Computed properties of MgCdHg4S6 (Cm)

This crystal was built from CdHg2S3 (Cmc21) by replacing 50% of the Cd by Mg in an ordered pattern.

We optimised the atoms and lattice with plane-wave r2SCAN in VASP, keeping the symmetry. We then ran the hybrid HSE06 (VASP) on the result. For comparison we relaxed it with PBEsol (VASP).

Computing times, on virtual CPUs of a shared Intel Xeon server
Method | k-points | One run
r2SCAN (VASP) | 4×4×4 | 4.7 min on 2 CPUs
PBEsol (VASP) | 4×4×4 | 4.3 min on 1 CPU
LAK (VASP) | 4×4×4 | 8.1 min on 2 CPUs
v2-sregTM (VASP) | 4×4×4 | 2.5 min on 2 CPUs
SCAN0 (VASP) | 3×3×2 | 3 min on 16 CPUs
HSE06 (VASP) | 3×3×2 | 3.5 min on 16 CPUs
One run is the wall time to compute the 12-atom cell from scratch, at fixed geometry with those k-points, plus any analysis of its bands, orbitals and charges, which differs between methods.

Spin-orbit coupling is left out of the properties listed below, though the crystal holds Hg. The formation energy's elemental references include the S8 molecule.

The crystal is monoclinic (Cm). Its primitive cell in extended XYZ format, in Å:
12
Lattice="6.2324 -3.6001 -0.0005 6.2324 3.6001 0.0005 0 0.0009 6.7932" pbc="T T T"
S 6.232 -1.174 0.943
S 6.232 1.102 4.229
S 8.233 -2.364 4.207
S 4.17 2.401 0.824
S 4.231 -2.364 4.207
S 8.295 2.401 0.824
Mg 6.232 -1.202 3.388
Cd 6.232 1.181 6.777
Hg 8.288 -2.376 6.779
Hg 4.157 2.389 3.405
Hg 4.177 -2.376 6.779
Hg 8.308 2.389 3.405

Property | r2SCAN | HSE06 | PBEsol
Band gap (eV) | 0.76 | 1.36 | 0.36
Formation energy (eV/atom) | −0.533 | n/a | −0.449
Volume per atom (Å³) | 25.40 | n/a | 24.86
Bulk modulus (GPa) | 59 | n/a | 60
Harmonic-mean electron mass (m_e) | 0.100 | n/a | 0.055

In r2SCAN the gap is direct; the valence edge is mainly S p; the conduction edge is mainly Hg s and S s. SCAN0 typically makes a semiconductor's gap 0.7 eV too wide. The hybrid SCAN0 in the program VASP disagrees on the band gap, giving 2.05 eV.

At 0 K, PBEsol finds no imaginary vibration at the zone centre.